Crystal record: AuSn3 (Fm-3m)

AuSn3 was derived from AuGa3 (Fm-3m) by replacing Ga by Sn.

Method
Structure relaxed by PBE in the program GPAW. Relaxed separately: the machine-learned potential PET-OMAD-S and PBE+D3(BJ) (VASP).

Computing times, on virtual CPUs of a shared server
Method | k-points | One run
PBE (GPAW) | 9×9×9 | 56 s on 2 CPUs
PBE+D3(BJ) (VASP) | 9×9×9 | not given
r2SCAN (VASP) | 9×9×9 | not given
PET-OMAD-S | n/a | under 1 s on 1 CPU
One run is the wall time to compute the 4-atom cell from scratch, at fixed geometry with those k-points, plus any analysis of its bands, orbitals and charges, which differs between methods.

A machine-learned potential finds that this structure, once disturbed, distorts and gains at least 97 meV per atom. The density of states is a broadened average over interpolated bands, and can be 20% or more from the value at the Fermi level itself. The Fermi velocity is from interpolated bands, which at times puts it 10 to 20% too low.

Structure
The crystal is cubic (Fm-3m). Its primitive cell in JSON:
{"lattice_angstrom": [[0.0, 3.6854, 3.6854], [3.6854, 0.0, 3.6854], [3.6854, 3.6854, 0.0]], "species": ["Sn", "Sn", "Sn", "Au"], "fractional": [[0.25, 0.25, 0.25], [0.75, 0.75, 0.75], [0.5, 0.5, 0.5], [0.0, 0.0, 0.0]]}

Properties
Property | PBE | PET-OMAD-S | PBE+D3(BJ)
Formation energy (eV/atom) | 0.056 | 0.033 | −0.011
Volume per atom (Å³) | 25.03 | 23.70 | 23.94
Density of states at E_F (states/eV per atom) | 0.47 | n/a | 0.46
Highest phonon at Γ (cm⁻¹) | 87 | 102 | 100
Mean Fermi velocity (10⁵ m/s) | 9.7 | n/a | 10.0

It has no band gap in PBE.

Stability
At 0 K, PBE finds no imaginary vibration at the zone centre, though PET-OMAD-S finds almost no stiffness against one strain. In PBE it is unstable against its elements.